Relaxed structures: YHfPt2

In YHfPt2, every Hf atom was replaced by Sc, Ti or Zr. Each began in the structure of YHfPt2, and the atoms and the lattice relaxed within its symmetry.

YHfPt2 (P4/mmm), relaxed in r2SCAN (VASP):
{"group": "P4/mmm", "cell": {"a": 3.318, "c": 7.185}, "sites": [["Hf", "1b", 0, 0, 0.5], ["Pt", "2h", 0.5, 0.5, 0.2895], ["Y", "1a", 0, 0, 0]]}

YHfPt2 (P4/mmm), relaxed in PBEsol (VASP):
{"group": "P4/mmm", "cell": {"a": 3.295, "c": 7.106}, "sites": [["Hf", "1b", 0, 0, 0.5], ["Pt", "2h", 0.5, 0.5, 0.287], ["Y", "1a", 0, 0, 0]]}

YHfPt2 (P4/mmm), relaxed in SCAN+rVV10 (VASP):
{"group": "P4/mmm", "cell": {"a": 3.295, "c": 7.062}, "sites": [["Hf", "1b", 0, 0, 0.5], ["Pt", "2h", 0.5, 0.5, 0.2887], ["Y", "1a", 0, 0, 0]]}

YScPt2 (P4/mmm), relaxed in r2SCAN (VASP):
{"group": "P4/mmm", "cell": {"a": 3.357, "c": 6.889}, "sites": [["Pt", "2h", 0.5, 0.5, 0.2732], ["Sc", "1b", 0, 0, 0.5], ["Y", "1a", 0, 0, 0]]}

YScPt2 (P4/mmm), relaxed in PBEsol (VASP):
{"group": "P4/mmm", "cell": {"a": 3.322, "c": 6.842}, "sites": [["Pt", "2h", 0.5, 0.5, 0.273], ["Sc", "1b", 0, 0, 0.5], ["Y", "1a", 0, 0, 0]]}

YScPt2 (P4/mmm), relaxed in SCAN+rVV10 (VASP):
{"group": "P4/mmm", "cell": {"a": 3.327, "c": 6.812}, "sites": [["Pt", "2h", 0.5, 0.5, 0.2737], ["Sc", "1b", 0, 0, 0.5], ["Y", "1a", 0, 0, 0]]}

YTiPt2 (P4/mmm), relaxed in PBEsol (VASP):
{"group": "P4/mmm", "cell": {"a": 3.187, "c": 7.044}, "sites": [["Pt", "2h", 0.5, 0.5, 0.2959], ["Ti", "1b", 0, 0, 0.5], ["Y", "1a", 0, 0, 0]]}

YTiPt2 (P4/mmm), relaxed in SCAN+rVV10 (VASP):
{"group": "P4/mmm", "cell": {"a": 3.191, "c": 7.016}, "sites": [["Pt", "2h", 0.5, 0.5, 0.2973], ["Ti", "1b", 0, 0, 0.5], ["Y", "1a", 0, 0, 0]]}

YZrPt2 (P4/mmm), relaxed in PBEsol (VASP):
{"group": "P4/mmm", "cell": {"a": 3.37, "c": 6.87}, "sites": [["Pt", "2h", 0.5, 0.5, 0.2801], ["Y", "1a", 0, 0, 0], ["Zr", "1b", 0, 0, 0.5]]}

YZrPt2 (P4/mmm), relaxed in SCAN+rVV10 (VASP):
{"group": "P4/mmm", "cell": {"a": 3.368, "c": 6.916}, "sites": [["Pt", "2h", 0.5, 0.5, 0.2835], ["Y", "1a", 0, 0, 0], ["Zr", "1b", 0, 0, 0.5]]}

YTiPt2 (P4/mmm), held on the lattice of YHfPt2, relaxed in r2SCAN (VASP):
{"group": "P4/mmm", "cell": {"a": 3.318, "c": 7.186}, "sites": [["Pt", "2h", 0.5, 0.5, 0.3005], ["Ti", "1b", 0, 0, 0.5], ["Y", "1a", 0, 0, 0]]}

YTiPt2 (P4/mmm), held on the lattice of YHfPt2, relaxed in PBEsol (VASP):
{"group": "P4/mmm", "cell": {"a": 3.295, "c": 7.106}, "sites": [["Pt", "2h", 0.5, 0.5, 0.2995], ["Ti", "1b", 0, 0, 0.5], ["Y", "1a", 0, 0, 0]]}

YTiPt2 (P4/mmm), held on the lattice of YHfPt2, relaxed in SCAN+rVV10 (VASP):
{"group": "P4/mmm", "cell": {"a": 3.295, "c": 7.061}, "sites": [["Pt", "2h", 0.5, 0.5, 0.3003], ["Ti", "1b", 0, 0, 0.5], ["Y", "1a", 0, 0, 0]]}
